Relaxed structures: HFeSe2

Biaxial strain was applied to HFeSe2 in the (100) plane. Positive strain is tensile. The atoms and the rest of the lattice relaxed, so that the only stress is the imposed one.

HFeSe2 (Pnnm), +1.5% biaxial strain in the (100) plane, spin-polarized, relaxed in LDA (VASP):
{"group": "Pnnm", "cell": {"a": 5.1, "b": 5.828, "c": 3.633}, "sites": [["Fe", "2d", 0, 0.5, 0.5], ["H", "2b", 0, 0, 0.5], ["Se", "4g", 0.2266, 0.667, 0]]}

HFeSe2 (Pnnm), +3% biaxial strain in the (100) plane, spin-polarized, relaxed in LDA (VASP):
{"group": "Pnnm", "cell": {"a": 5.027, "b": 5.915, "c": 3.686}, "sites": [["Fe", "2d", 0, 0.5, 0.5], ["H", "2b", 0, 0, 0.5], ["Se", "4g", 0.2251, 0.668, 0]]}

HFeSe2 (Pnnm), +4.5% biaxial strain in the (100) plane, spin-polarized, relaxed in LDA (VASP):
{"group": "Pnnm", "cell": {"a": 4.956, "b": 6.001, "c": 3.74}, "sites": [["Fe", "2d", 0, 0.5, 0.5], ["H", "2b", 0, 0, 0.5], ["Se", "4g", 0.2235, 0.6691, 0]]}

HFeSe2 (Pnnm), +4.5% biaxial strain in the (100) plane, other dimensions held, spin-polarized, relaxed in LDA (VASP):
{"group": "Pnnm", "cell": {"a": 5.173, "b": 6.001, "c": 3.74}, "sites": [["Fe", "2d", 0, 0.5, 0.5], ["H", "2b", 0, 0, 0.5], ["Se", "4g", 0.2268, 0.6641, 0]]}
